Relaxed structures: AlB2P2As

One point defect at a time was put into AlB2P2As: P vacancy (next to 2 B); As vacancy; B-on-As antisite. The perfect cell has 72 atoms. Its lattice was held, and the atoms relaxed.

AlB2P2As (Cmc21), relaxed in r2SCAN:
{"group": "Cmc2_1", "cell": {"a": 3.44, "b": 18.446, "c": 5.705}, "sites": [["Al", "4a", 0, 0.4413, 0.9879], ["As", "4a", 0, 0.4284, 0.4024], ["B", "4a", 0, 0.1272, 0.0073], ["B", "4a", 0, 0.2265, 0.5011], ["P", "4a", 0, 0.1291, 0.3536], ["P", "4a", 0, 0.225, 0.8727]]}

AlB2P2As (started in Cmc21), relaxed in PBEsol (doubtful: it relaxed to a cell whose proportions differ from the given one's by over 8%):
{"group": "P2_1", "cell": {"a": 3.42, "b": 5.664, "c": 9.376, "beta": 100.51}, "sites": [["Al", "2a", 0.4422, 0.0149, 0.8846], ["As", "2a", 0.4271, 0.5968, 0.8543], ["B", "2a", 0.1281, 0.9929, 0.2562], ["B", "2a", 0.2267, 0.4971, 0.4534], ["P", "2a", 0.1298, 0.6459, 0.2596], ["P", "2a", 0.2256, 0.1273, 0.4512]]}

A neutral P vacancy (next to 2 B) in AlB2P2As (Cmc21), 72-atom cell, spin-polarized, relaxed in r2SCAN:
71
Lattice="-10.3195 0 0 0 0 -11.4102 -5.1598 -9.2232 5.7051" pbc="T T T"
P -7.02 -2.34 -9.368
P -3.3 -2.34 -9.368
Al -9.011 -1.216 -8.726
Al -1.309 -1.216 -8.726
Al -5.16 -1.096 -8.638
B -6.898 -4.151 -8.548
B -3.421 -4.151 -8.548
B -10.32 -4.327 -8.426
P -12.037 -6.845 -6.537
P -8.602 -6.845 -6.537
P -5.16 -6.821 -6.55
P -10.32 -4.175 -6.408
P -6.885 -4.143 -6.425
P -3.435 -4.143 -6.425
As -8.628 -1.342 -6.321
As -5.16 -1.322 -6.27
As -1.691 -1.342 -6.321
Al -10.32 -8.136 -5.752
Al -13.769 -8.087 -5.726
Al -6.87 -8.087 -5.726
B -12.044 -5.052 -5.683
B -8.595 -5.052 -5.683
B -5.16 -5.028 -5.699
B -6.894 -2.334 -5.677
B -3.425 -2.334 -5.677
B -10.32 -2.357 -5.637
P -10.32 -2.396 -3.671
P -6.888 -2.368 -3.689
P -3.432 -2.368 -3.689
P -12.05 -5.089 -3.57
P -8.589 -5.089 -3.57
P -5.16 -5.065 -3.578
As -13.772 -7.951 -3.361
As -6.867 -7.951 -3.361
As -10.32 -7.908 -3.388
B -10.32 -4.2 -2.858
Al -8.612 -1.058 -2.942
Al -5.16 -1.083 -2.91
Al -1.707 -1.058 -2.942
B -12.048 -6.892 -2.796
B -8.591 -6.892 -2.796
B -5.16 -6.871 -2.817
B -6.884 -4.171 -2.846
B -3.436 -4.171 -2.846
P -12.039 -6.837 -0.817
P -8.6 -6.837 -0.817
P -5.16 -6.828 -0.833
P -10.32 -4.161 -0.715
P -6.884 -4.147 -0.719
P -3.436 -4.147 -0.719
As -8.585 -1.279 -0.529
As -5.16 -1.324 -0.534
As -1.734 -1.279 -0.529
B -10.32 -2.272 -0.328
Al -13.769 -8.161 -0.099
Al -6.87 -8.161 -0.099
Al -10.32 -8.146 -0.064
B -12.04 -5.035 0.029
B -8.599 -5.035 0.029
B -5.16 -5.034 0.014
B -6.887 -2.358 0.061
B -3.433 -2.358 0.061
P -5.16 -5.03 2.125
P -12.017 -5.044 2.152
P -8.622 -5.044 2.152
As -13.766 -7.884 2.279
As -10.32 -7.903 2.305
As -6.873 -7.884 2.279
B -12.038 -6.871 2.897
B -8.601 -6.871 2.897
B -5.16 -6.849 2.884

A neutral P vacancy (next to 2 B) in AlB2P2As (Cmc21), 72-atom cell, spin-polarized, relaxed in PBEsol (doubtful: it relaxed to a cell whose proportions differ from the given one's by over 8%):
71
Lattice="-10.2609 0 0 0 0 -11.3285 -5.1305 -9.2186 5.6642" pbc="T T T"
P -6.972 -2.354 -9.301
P -3.289 -2.354 -9.301
Al -8.972 -1.246 -8.699
Al -1.289 -1.246 -8.699
Al -5.13 -1.074 -8.59
B -6.853 -4.153 -8.479
B -3.408 -4.153 -8.479
B -10.261 -4.288 -8.384
P -11.968 -6.822 -6.491
P -8.554 -6.822 -6.491
P -5.13 -6.808 -6.502
P -10.261 -4.174 -6.369
P -6.844 -4.151 -6.38
P -3.417 -4.151 -6.38
As -8.581 -1.371 -6.283
As -1.68 -1.371 -6.283
As -5.13 -1.343 -6.217
Al -13.688 -8.098 -5.685
Al -10.261 -8.147 -5.726
Al -6.834 -8.098 -5.685
B -11.977 -5.042 -5.636
B -8.545 -5.042 -5.636
B -5.13 -5.026 -5.649
B -10.261 -2.372 -5.587
B -6.857 -2.349 -5.636
B -3.404 -2.349 -5.636
P -6.851 -2.378 -3.66
P -3.41 -2.378 -3.66
P -5.13 -5.057 -3.555
P -10.261 -2.41 -3.634
P -11.983 -5.075 -3.546
P -8.539 -5.075 -3.546
As -10.261 -7.878 -3.359
As -13.692 -7.947 -3.311
As -6.83 -7.947 -3.311
Al -5.13 -1.061 -2.908
Al -8.568 -1.039 -2.925
Al -1.693 -1.039 -2.925
B -11.981 -6.868 -2.777
B -8.541 -6.868 -2.777
B -5.13 -6.857 -2.798
B -10.261 -4.202 -2.82
B -6.844 -4.172 -2.817
B -3.417 -4.172 -2.817
P -11.972 -6.816 -0.81
P -8.549 -6.816 -0.81
P -5.13 -6.81 -0.826
P -10.261 -4.167 -0.708
P -6.844 -4.155 -0.717
P -3.417 -4.155 -0.717
As -8.535 -1.299 -0.505
As -5.13 -1.343 -0.53
As -1.726 -1.299 -0.505
B -10.261 -2.293 -0.277
Al -13.692 -8.182 -0.122
Al -10.261 -8.157 -0.079
Al -6.83 -8.182 -0.122
B -11.971 -5.028 0.036
B -8.551 -5.028 0.036
B -5.13 -5.028 0.022
B -6.843 -2.371 0.058
B -3.418 -2.371 0.058
P -11.949 -5.02 2.13
P -8.573 -5.02 2.13
P -5.13 -5.02 2.11
As -13.686 -7.856 2.261
As -10.261 -7.868 2.291
As -6.836 -7.856 2.261
B -11.968 -6.841 2.873
B -8.554 -6.841 2.873
B -5.13 -6.832 2.86

A neutral As vacancy in AlB2P2As (Cmc21), 72-atom cell, relaxed in r2SCAN:
71
Lattice="-10.3195 0 0 0 0 -11.4102 -5.1598 -9.2232 5.7051" pbc="T T T"
P -9.961 -2.395 -9.366
P -7.239 -2.395 -9.366
P -3.44 -2.314 -9.404
Al -5.35 -1.08 -8.679
Al -1.529 -1.08 -8.679
B -10.267 -4.19 -8.589
B -6.932 -4.19 -8.589
B -3.44 -4.125 -8.587
P -12.077 -6.856 -6.573
P -8.6 -6.88 -6.573
P -5.122 -6.856 -6.573
P -10.328 -4.194 -6.481
P -6.871 -4.194 -6.481
P -3.44 -4.142 -6.473
Al -8.6 -1.37 -6.28
As -5.168 -1.333 -6.322
As -1.712 -1.333 -6.322
Al -10.349 -8.14 -5.787
Al -6.85 -8.14 -5.787
B -10.378 -2.418 -5.758
B -6.821 -2.418 -5.758
B -12.049 -5.069 -5.744
B -8.6 -5.081 -5.736
B -5.15 -5.069 -5.744
B -3.44 -2.335 -5.709
Al -13.759 -8.138 -5.635
P -10.285 -2.382 -3.803
P -6.914 -2.382 -3.803
P -3.44 -2.338 -3.726
P -8.6 -5.096 -3.62
P -12.043 -5.043 -3.631
P -5.157 -5.043 -3.631
As -10.362 -7.892 -3.427
As -6.838 -7.892 -3.427
As -13.759 -8.005 -3.259
Al -8.6 -0.991 -2.996
B -10.297 -4.156 -2.9
B -6.902 -4.156 -2.9
B -3.44 -4.133 -2.892
Al -5.213 -1.086 -2.925
Al -1.667 -1.086 -2.925
B -8.6 -6.903 -2.836
B -12.072 -6.821 -2.843
B -5.127 -6.821 -2.843
P -8.6 -6.88 -0.864
P -12.032 -6.757 -0.873
P -5.167 -6.757 -0.873
P -10.291 -4.134 -0.759
P -6.909 -4.134 -0.759
P -3.44 -4.112 -0.762
As -8.6 -1.263 -0.622
As -5.205 -1.329 -0.535
As -1.674 -1.329 -0.535
Al -13.759 -8.129 -0.235
Al -10.37 -8.155 -0.11
Al -6.829 -8.155 -0.11
B -8.6 -5.085 -0.032
B -12.028 -4.994 -0.027
B -5.172 -4.994 -0.027
B -3.44 -2.33 0.032
B -10.233 -2.359 0.068
B -6.966 -2.359 0.068
P -8.6 -5.153 2.088
P -12.028 -5.021 2.081
P -5.171 -5.021 2.081
As -13.759 -7.827 2.177
As -10.349 -7.918 2.264
As -6.851 -7.918 2.264
B -8.6 -6.938 2.861
B -12.047 -6.841 2.861
B -5.152 -6.841 2.861

A neutral As vacancy in AlB2P2As (Cmc21), 72-atom cell, relaxed in PBEsol (doubtful: it relaxed to a cell whose proportions differ from the given one's by over 8%):
71
Lattice="-10.2609 0 0 0 0 -11.3285 -5.1305 -9.2186 5.6642" pbc="T T T"
P -9.856 -2.399 -9.287
P -7.245 -2.399 -9.287
P -3.42 -2.314 -9.332
Al -5.342 -1.071 -8.641
Al -1.499 -1.071 -8.641
B -10.204 -4.191 -8.52
B -6.897 -4.191 -8.52
B -3.42 -4.118 -8.517
P -8.551 -6.87 -6.525
P -12.017 -6.841 -6.522
P -5.084 -6.841 -6.522
P -10.27 -4.211 -6.437
P -6.832 -4.211 -6.437
P -3.42 -4.147 -6.426
Al -8.551 -1.403 -6.256
As -5.138 -1.355 -6.279
As -1.702 -1.355 -6.279
Al -10.296 -8.151 -5.758
Al -6.805 -8.151 -5.758
B -11.983 -5.063 -5.694
B -8.551 -5.08 -5.686
B -5.118 -5.063 -5.694
B -10.327 -2.442 -5.723
B -6.775 -2.442 -5.723
B -3.42 -2.346 -5.668
Al -13.681 -8.16 -5.594
P -10.218 -2.396 -3.783
P -6.883 -2.396 -3.783
P -3.42 -2.339 -3.695
P -8.551 -5.09 -3.593
P -11.975 -5.027 -3.606
P -5.126 -5.027 -3.606
As -10.307 -7.868 -3.393
As -6.795 -7.868 -3.393
As -13.681 -8.005 -3.208
Al -8.551 -0.954 -3.014
B -10.236 -4.157 -2.87
B -6.865 -4.157 -2.87
B -3.42 -4.128 -2.863
Al -5.196 -1.07 -2.912
Al -1.644 -1.07 -2.912
B -8.551 -6.889 -2.814
B -12.007 -6.8 -2.825
B -5.094 -6.8 -2.825
P -8.551 -6.871 -0.852
P -11.973 -6.736 -0.864
P -5.129 -6.736 -0.864
P -10.231 -4.141 -0.753
P -6.871 -4.141 -0.753
P -3.42 -4.114 -0.758
As -8.551 -1.282 -0.636
As -5.182 -1.351 -0.517
As -1.658 -1.351 -0.517
Al -13.681 -8.157 -0.245
Al -10.324 -8.17 -0.125
Al -6.777 -8.17 -0.125
B -8.551 -5.083 -0.023
B -11.961 -4.982 -0.017
B -5.14 -4.982 -0.017
B -3.42 -2.339 0.032
B -10.167 -2.371 0.072
B -6.935 -2.371 0.072
P -8.551 -5.147 2.071
P -11.958 -4.997 2.067
P -5.144 -4.997 2.067
As -13.681 -7.78 2.158
As -10.297 -7.892 2.253
As -6.804 -7.892 2.253
B -8.551 -6.927 2.837
B -11.978 -6.809 2.841
B -5.124 -6.809 2.841

A neutral B-on-As antisite in AlB2P2As (Cmc21), 72-atom cell, relaxed in r2SCAN:
72
Lattice="-10.3195 0 0 0 0 -11.4102 -5.1598 -9.2232 5.7051" pbc="T T T"
P -10.266 -2.36 -9.367
P -6.933 -2.36 -9.367
P -3.44 -2.37 -9.396
B -10.313 -4.16 -8.552
B -6.886 -4.16 -8.552
B -3.44 -4.161 -8.553
Al -5.178 -1.07 -8.602
Al -1.701 -1.07 -8.602
Al -8.6 -1.114 -8.234
P -12.045 -6.82 -6.555
P -5.154 -6.82 -6.555
P -8.6 -6.839 -6.549
P -10.293 -4.112 -6.443
P -6.906 -4.112 -6.443
P -3.44 -4.132 -6.436
B -8.6 -1.417 -6.16
As -5.212 -1.324 -6.247
As -1.668 -1.324 -6.247
Al -13.759 -8.152 -5.762
Al -10.33 -8.143 -5.776
Al -6.87 -8.143 -5.776
B -12.029 -5.022 -5.707
B -8.6 -5.046 -5.713
B -5.17 -5.022 -5.707
B -10.102 -2.27 -5.725
B -7.097 -2.27 -5.725
B -3.44 -2.332 -5.664
P -10.287 -2.395 -3.738
P -6.912 -2.395 -3.738
P -3.44 -2.374 -3.692
P -12.042 -5.069 -3.585
P -8.6 -5.071 -3.59
P -5.157 -5.069 -3.585
As -13.759 -7.959 -3.395
As -10.329 -7.896 -3.411
As -6.87 -7.896 -3.411
Al -8.6 -1.044 -2.953
B -10.317 -4.164 -2.851
B -6.882 -4.164 -2.851
Al -5.196 -1.08 -2.934
Al -1.684 -1.08 -2.934
B -12.061 -6.868 -2.802
B -8.6 -6.866 -2.813
B -5.138 -6.868 -2.802
B -3.44 -4.165 -2.849
P -12.111 -6.871 -0.829
P -5.088 -6.871 -0.829
P -8.6 -6.837 -0.844
P -10.321 -4.154 -0.726
P -6.878 -4.154 -0.726
P -3.44 -4.148 -0.732
As -8.6 -1.317 -0.58
As -5.173 -1.323 -0.559
As -1.707 -1.323 -0.559
Al -13.759 -8.487 -0.152
Al -10.342 -8.156 -0.082
Al -6.858 -8.156 -0.082
B -12.054 -5.066 0.006
B -8.6 -5.052 0.005
B -5.145 -5.066 0.006
B -3.44 -2.347 0.042
B -10.303 -2.348 0.069
B -6.896 -2.348 0.069
P -12.039 -5.06 2.117
P -8.6 -5.07 2.117
P -5.16 -5.06 2.117
As -13.759 -7.882 2.224
As -10.325 -7.897 2.286
As -6.875 -7.897 2.286
B -12.046 -6.86 2.882
B -8.6 -6.87 2.891
B -5.153 -6.86 2.882

A neutral B-on-As antisite in AlB2P2As (Cmc21), 72-atom cell, relaxed in PBEsol (doubtful: it relaxed to a cell whose proportions differ from the given one's by over 8%):
72
Lattice="-10.2609 0 0 0 0 -11.3285 -5.1305 -9.2186 5.6642" pbc="T T T"
P -10.194 -2.37 -9.311
P -6.907 -2.37 -9.311
P -3.42 -2.375 -9.326
Al -5.159 -1.053 -8.553
Al -1.681 -1.053 -8.553
B -10.254 -4.16 -8.487
B -6.848 -4.16 -8.487
B -3.42 -4.158 -8.482
Al -8.551 -1.116 -8.149
P -11.979 -6.797 -6.501
P -8.551 -6.822 -6.499
P -5.122 -6.797 -6.501
P -10.235 -4.117 -6.399
P -6.866 -4.117 -6.399
P -3.42 -4.137 -6.389
As -5.19 -1.35 -6.192
As -1.65 -1.35 -6.192
B -8.551 -1.427 -6.086
Al -13.681 -8.173 -5.737
Al -10.274 -8.157 -5.747
Al -6.827 -8.157 -5.747
B -11.96 -5.012 -5.654
B -8.551 -5.039 -5.662
B -5.142 -5.012 -5.654
B -10.048 -2.288 -5.688
B -7.054 -2.288 -5.688
B -3.42 -2.343 -5.626
P -10.228 -2.419 -3.716
P -6.873 -2.419 -3.716
P -3.42 -2.384 -3.663
P -11.975 -5.058 -3.559
P -8.551 -5.061 -3.564
P -5.126 -5.058 -3.559
As -13.681 -7.952 -3.365
As -10.273 -7.869 -3.379
As -6.828 -7.869 -3.379
Al -8.551 -1.014 -2.99
Al -5.174 -1.061 -2.93
Al -1.667 -1.061 -2.93
B -12 -6.853 -2.782
B -8.551 -6.85 -2.794
B -5.102 -6.853 -2.782
B -10.26 -4.174 -2.818
B -6.841 -4.174 -2.818
B -3.42 -4.166 -2.819
P -12.062 -6.855 -0.819
P -5.04 -6.855 -0.819
P -8.551 -6.825 -0.835
P -10.263 -4.167 -0.724
P -6.838 -4.167 -0.724
P -3.42 -4.154 -0.726
As -8.551 -1.341 -0.606
As -5.145 -1.346 -0.554
As -1.696 -1.346 -0.554
Al -13.681 -8.515 -0.137
Al -10.293 -8.168 -0.096
Al -6.809 -8.168 -0.096
B -11.986 -5.059 0.015
B -5.115 -5.059 0.015
B -8.551 -5.048 0.014
B -3.42 -2.359 0.04
B -10.24 -2.366 0.057
B -6.861 -2.366 0.057
P -8.551 -5.058 2.1
P -11.969 -5.04 2.103
P -5.133 -5.04 2.103
As -13.681 -7.83 2.215
As -10.27 -7.867 2.276
As -6.832 -7.867 2.276
B -8.551 -6.851 2.869
B -11.977 -6.83 2.868
B -5.124 -6.83 2.868
